Relaxed structures: CaLa2HfO6

Films of CaLa2HfO6 with (010) faces were cut to different thicknesses. Each has the bulk's composition, and bare surfaces. Indices refer to the conventional cell of the ordered crystal (P21/c). The in-plane lattice was held at the bulk's, and all atoms relaxed.

CaLa2HfO6 (P21/c), relaxed in HSE06:
{"group": "P2_1/c", "cell": {"a": 5.772, "b": 5.995, "c": 10.143, "beta": 124.5}, "sites": [["Ca", "2a", 0, 0, 0], ["Hf", "2d", 0.5, 0, 0.5], ["La", "4e", 0.23, 0.5511, 0.2464], ["O", "4e", 0.1499, 0.6838, 0.9413], ["O", "4e", 0.2468, 0.2131, 0.9275], ["O", "4e", 0.3895, 0.5562, 0.7665]]}

The (010) surface of CaLa2HfO6 (P21/c), 6.0 Å film, relaxed in HSE06:
20
Lattice="5.7717 0.0008 0 -0.0273 8.3598 0 0 0 18.5191" pbc="T T F"
O 1.596 4.166 6.702
O 2.097 0.173 7.058
O 5.126 2.24 7.425
La 2.616 6.302 7.355
La 2.858 2.288 7.692
Ca 0.089 0.151 8.04
Hf 0.083 4.08 7.992
O 3.901 4.576 8.384
O 0.615 6.122 8.392
O 3.983 7.525 9.051
O 1.11 3.344 9.468
O 1.029 0.395 10.135
O 3.514 1.942 10.127
Ca 2.961 4.331 10.479
Hf 2.955 8.261 10.527
La 5.73 6.469 10.827
O 2.227 6.42 11.094
La 5.516 2.123 11.164
O 4.969 4.353 11.461
O 4.469 8.346 11.817

The (010) surface of CaLa2HfO6 (P21/c), 6.0 Å film, relaxed in PBEsol:
20
Lattice="5.7452 0 0 -0.0282 8.2907 0 0 0 18.5191" pbc="T T F"
O 1.599 4.127 6.723
O 2.087 0.167 7.062
O 5.102 2.22 7.43
La 2.612 6.245 7.351
La 2.841 2.267 7.723
Ca 0.088 0.148 8.03
Hf 0.081 4.047 8.011
O 3.873 4.539 8.417
O 0.604 6.086 8.386
O 3.967 7.462 9.034
O 1.109 3.317 9.485
O 1.015 0.394 10.102
O 3.491 1.941 10.133
Ca 2.947 4.293 10.489
Hf 2.939 8.193 10.508
La 5.699 6.412 10.796
O 2.215 6.365 11.089
La 5.498 2.1 11.168
O 4.945 4.313 11.457
O 4.458 8.272 11.796

The (010) surface of CaLa2HfO6 (P21/c), 6.0 Å film, relaxed in r2SCAN:
20
Lattice="5.7846 0.001 0 -0.0271 8.3411 0 0 0 18.5191" pbc="T T F"
O 1.628 4.122 6.723
O 2.107 0.164 7.009
La 2.64 6.281 7.347
O 5.136 2.234 7.452
La 2.855 2.253 7.743
Ca 0.091 0.131 7.988
Hf 0.082 4.075 7.99
O 0.582 6.132 8.319
O 3.922 4.577 8.454
O 3.974 7.569 9.022
O 1.096 3.398 9.497
O 1.044 0.406 10.065
O 3.488 1.962 10.2
Ca 2.97 4.302 10.531
Hf 2.961 8.246 10.529
La 5.733 6.424 10.776
O 2.23 6.404 11.067
La 5.546 2.111 11.172
O 4.985 4.335 11.51
O 4.507 8.293 11.796

The (010) surface of CaLa2HfO6 (P21/c), 9.0 Å film, relaxed in HSE06:
30
Lattice="5.7717 0.0008 0 -0.0273 8.3598 0 0 0 21.5026" pbc="T T F"
O 2.26 0.127 6.881
O 1.906 3.986 6.967
O 5.139 2.273 7.42
Ca 0.13 0.117 7.646
La 2.78 6.318 7.561
La 2.909 2.053 7.939
Hf 0.148 4.061 7.94
O 0.524 6.177 7.951
O 4.149 4.737 8.81
O 3.992 7.786 9.069
O 0.998 3.579 9.608
O 1.166 0.402 9.651
La 5.631 6.42 10.354
O 3.56 1.962 10.467
Hf 2.886 0 10.751
Ca 2.872 4.18 10.751
O 2.184 6.399 11.036
La 0.113 1.941 11.148
O 4.746 4.782 11.895
O 4.578 7.959 11.852
O 1.752 0.575 12.434
O 1.596 3.624 12.693
O 5.221 2.184 13.552
Hf 5.596 4.3 13.563
La 2.836 6.307 13.563
La 2.964 2.043 13.942
Ca 5.614 8.244 13.857
O 0.605 6.087 14.082
O 3.839 4.375 14.536
O 3.484 8.233 14.622

The (010) surface of CaLa2HfO6 (P21/c), 9.0 Å film, relaxed in PBEsol:
30
Lattice="5.7452 0 0 -0.0282 8.2907 0 0 0 21.5026" pbc="T T F"
O 2.241 0.125 6.909
O 1.907 3.964 6.992
O 5.103 2.251 7.427
Ca 0.119 0.117 7.648
La 2.765 6.263 7.587
La 2.886 2.035 7.983
Hf 0.143 4.028 7.953
O 0.5 6.135 7.957
O 4.123 4.697 8.843
O 3.983 7.747 9.072
O 1.16 0.4 9.643
O 0.999 3.543 9.615
La 5.609 6.369 10.352
O 3.54 1.958 10.493
Hf 2.873 0 10.751
Ca 2.858 4.145 10.751
O 2.177 6.333 11.009
La 0.108 1.921 11.151
O 4.718 4.748 11.888
O 4.557 7.89 11.86
O 1.734 0.543 12.431
O 1.594 3.593 12.66
O 5.217 2.155 13.546
Hf 5.574 4.263 13.55
La 2.831 6.255 13.519
La 2.952 2.028 13.916
Ca 5.598 8.174 13.855
O 0.614 6.04 14.075
O 3.81 4.326 14.51
O 3.475 8.166 14.594

The (010) surface of CaLa2HfO6 (P21/c), 9.0 Å film, relaxed in r2SCAN:
30
Lattice="5.7846 0.001 0 -0.0271 8.3411 0 0 0 21.5026" pbc="T T F"
O 2.261 0.125 6.875
O 1.905 3.981 6.964
O 5.152 2.266 7.423
Ca 0.122 0.115 7.631
La 2.784 6.302 7.569
Hf 0.144 4.054 7.935
O 0.498 6.168 7.935
La 2.908 2.047 7.953
O 4.151 4.711 8.819
O 4.012 7.803 9.067
O 1.18 0.409 9.634
O 0.999 3.59 9.606
La 5.648 6.401 10.355
O 3.557 1.966 10.508
Hf 2.892 0 10.751
Ca 2.879 4.171 10.751
O 2.201 6.376 10.995
La 0.11 1.941 11.148
O 4.759 4.752 11.896
O 4.577 7.933 11.868
O 1.746 0.539 12.436
O 1.607 3.632 12.683
La 2.849 6.295 13.55
O 5.26 2.174 13.568
Hf 5.614 4.288 13.568
La 2.973 2.04 13.933
Ca 5.635 8.227 13.872
O 0.606 6.076 14.08
O 3.853 4.361 14.539
O 3.496 8.217 14.628

The (010) surface of CaLa2HfO6 (P21/c), 11.9 Å film, relaxed in HSE06:
40
Lattice="5.7717 0.0008 0 -0.0273 8.3598 0 0 0 24.4861" pbc="T T F"
O 2.205 0.121 6.879
O 1.871 3.997 6.959
O 5.112 2.279 7.384
La 2.732 6.319 7.565
Ca 0.082 0.111 7.689
La 2.879 2.053 7.876
Hf 0.111 4.066 7.929
O 0.48 6.173 7.962
O 4.113 4.728 8.803
O 3.948 7.763 9.066
O 0.934 3.599 9.617
O 1.094 0.433 9.685
O 3.552 1.953 10.344
La 5.564 6.366 10.396
Hf 2.841 0.031 10.723
Ca 2.872 4.144 10.69
O 2.141 6.399 10.973
La 0.026 1.991 11.149
O 4.49 7.912 11.864
O 4.652 4.806 12.037
O 1.78 0.626 12.449
O 1.618 3.732 12.622
La 2.898 6.172 13.337
O 5.04 2.219 13.513
Hf 5.713 4.211 13.763
Ca -0.027 8.324 13.797
La 2.692 2.186 14.09
O 0.652 6.133 14.142
O 3.967 4.614 14.801
O 3.806 7.779 14.869
O 1.076 3.582 15.42
O 1.24 0.548 15.683
O 3.38 1.993 16.525
La -0.02 6.233 16.61
Hf 2.983 8.247 16.557
Ca 2.954 4.291 16.797
La 5.632 2.14 16.921
O 2.212 6.459 17.103
O 4.743 8.177 17.527
O 5.077 4.301 17.607

The (010) surface of CaLa2HfO6 (P21/c), 11.9 Å film, relaxed in PBEsol:
40
Lattice="5.7452 0 0 -0.0282 8.2907 0 0 0 24.4861" pbc="T T F"
O 2.188 0.119 6.915
O 1.874 3.975 6.986
O 5.079 2.255 7.395
La 2.722 6.263 7.594
Ca 0.076 0.112 7.7
La 2.86 2.038 7.926
Hf 0.11 4.031 7.947
O 0.463 6.131 7.979
O 4.091 4.687 8.838
O 3.938 7.715 9.076
O 0.942 3.559 9.628
O 1.084 0.43 9.69
O 3.539 1.946 10.368
La 5.541 6.312 10.398
Hf 2.828 0.029 10.731
Ca 2.861 4.11 10.7
O 2.136 6.332 10.961
La 0.026 1.976 11.162
O 4.469 7.842 11.875
O 4.626 4.756 12.033
O 1.768 0.611 12.453
O 1.611 3.697 12.611
La 2.884 6.121 13.324
O 5.022 2.187 13.525
Hf 5.687 4.175 13.755
Ca -0.025 8.255 13.786
La 2.682 2.167 14.088
O 0.652 6.091 14.118
O 3.943 4.575 14.796
O 3.8 7.704 14.858
O 1.08 3.57 15.41
O 1.232 0.541 15.648
O 3.35 1.985 16.507
Hf 2.968 8.176 16.539
La 5.718 6.183 16.56
Ca 2.934 4.257 16.786
La 5.609 2.118 16.892
O 2.192 6.401 17.091
O 4.733 8.121 17.5
O 5.047 4.264 17.571

The (010) surface of CaLa2HfO6 (P21/c), 11.9 Å film, relaxed in r2SCAN:
40
Lattice="5.7846 0.001 0 -0.0271 8.3411 0 0 0 24.4861" pbc="T T F"
O 2.205 0.119 6.872
O 1.868 3.992 6.949
O 5.126 2.269 7.386
La 2.739 6.302 7.564
Ca 0.076 0.109 7.677
La 2.879 2.049 7.888
Hf 0.108 4.058 7.922
O 0.461 6.163 7.951
O 4.115 4.7 8.803
O 3.965 7.77 9.061
O 0.94 3.607 9.611
O 1.109 0.438 9.672
O 3.555 1.957 10.371
La 5.585 6.345 10.396
Hf 2.852 0.031 10.72
Ca 2.881 4.137 10.69
O 2.163 6.376 10.947
La 0.025 1.993 11.149
O 4.501 7.895 11.869
O 4.666 4.768 12.033
O 1.788 0.597 12.453
O 1.622 3.724 12.617
La 2.904 6.164 13.337
O 5.069 2.206 13.539
Hf 5.731 4.202 13.766
Ca -0.025 8.307 13.796
La 2.707 2.174 14.09
O 0.649 6.127 14.115
O 3.987 4.609 14.814
O 3.818 7.778 14.875
O 1.086 3.599 15.425
O 1.236 0.529 15.683
O 3.367 1.993 16.535
La 5.757 6.22 16.598
Hf 2.987 8.229 16.564
Ca 2.955 4.28 16.809
La 5.645 2.132 16.922
O 2.22 6.439 17.1
O 4.747 8.163 17.537
O 5.083 4.29 17.614
